Orthorhombic GdNiGa2Al2 from first principles

The starting structure is that of TbNiGa4 (Cmcm), with Tb replaced by Gd, and the Ga on one of its sites replaced by Al.

Method
VASP relaxed the atoms and the lattice in PBE+U, with PBE PAW potentials (Al, Ni_pv, Ga_d, Gd), a 520 eV cutoff, Gaussian smearing of 0.1 eV, U = 6 eV on Gd f and 4×4×4 k-points along the computed cell's own vectors. The spins are collinear and spin–orbit coupling is left out, so no moment has an orbital part. An atom's moment is the part within a sphere round it, so the atoms' moments needn't add up to the cell's. In a test, a search of spin orders like the one below ended with antiparallel spins for three in four known antiferromagnets, and with parallel ones for seven in eight ferromagnets.

Computing times, on virtual CPUs of a shared Intel Xeon server
Method | k-points | Work | Runs | Total CPU time
PBE+U (VASP) | 4×4×4 | 1 cell of 24 atoms, relaxed | 8 | 59 h
A total includes any relaxation, mostly from another method's geometry, and further runs for band edges, spin states, other properties or references, whose cells and meshes can differ.

The PBE+U formation energy is against the pure elements, each relaxed by the same method, and has no fitted corrections. In a test on known compounds, such values lay typically 0.05 eV per atom from measured enthalpies, and over 0.18 in one case of ten. It doesn't show whether the crystal is stable against other compounds.

Structure
The crystal is orthorhombic (Cmcm). Its 24-atom cell in fractional coordinates:
a, b, c = 6.679, 7.998, 8.168 Å; α, β, γ = 75.21°, 90°, 90°
Al 0.9466 0.3817 0.1546
Al 0.0534 0.6183 0.3454
Al 0.5534 0.3817 0.1546
Al 0.4466 0.6183 0.3454
Al 0.9466 0.3817 0.6546
Al 0.0534 0.6183 0.8454
Al 0.5534 0.3817 0.6546
Al 0.4466 0.6183 0.8454
Ni 0.75 0.452 0.387
Ni 0.25 0.548 0.113
Ni 0.75 0.452 0.887
Ni 0.25 0.548 0.613
Ga 0 0 0.25
Ga 0.5 0 0.25
Ga 0.75 0.1505 0.4624
Ga 0.25 0.8495 0.0376
Ga 0 0 0.75
Ga 0.5 0 0.75
Ga 0.75 0.1505 0.9624
Ga 0.25 0.8495 0.5376
Gd 0.75 0.7711 0.0572
Gd 0.25 0.2289 0.4428
Gd 0.75 0.7711 0.5572
Gd 0.25 0.2289 0.9428

Spin moments in μB, in the same order of atoms:
PBE+U: 0.00 0.00 0.00 0.00 0.00 0.00 0.00 0.00 0.00 0.00 0.00 0.00 0.00 0.00 0.00 0.00 0.00 0.00 0.00 0.00 6.92 6.92 −6.92 −6.92

Results
Net spin moment of the 24-atom cell: PBE+U gives 0.00 μB
Formation energy: PBE+U gives −0.564 eV/atom
Volume: PBE+U gives 17.58 Å³ per atom

In PBE+U the state given has antiparallel spins that cancel, and no gap or one of under 0.1 eV. Its spins started with sizes of 7 μB on Gd. The cell was doubled to hold this order. The crystal was first relaxed from a start with the spin of Gd opposed to those of the 3d metals, and two other patterns of signs were then tried at that geometry. The lower lay 2 meV per atom of Gd below the first state, so it was relaxed in its turn and is the one given. The first had parallel spins, with a net moment of 28.52 μB for this cell. So small a difference leaves the true order open. The relaxation kept the symmetry of the atoms and their starting spins. Any distortions of under 0.02 Å were then averaged out.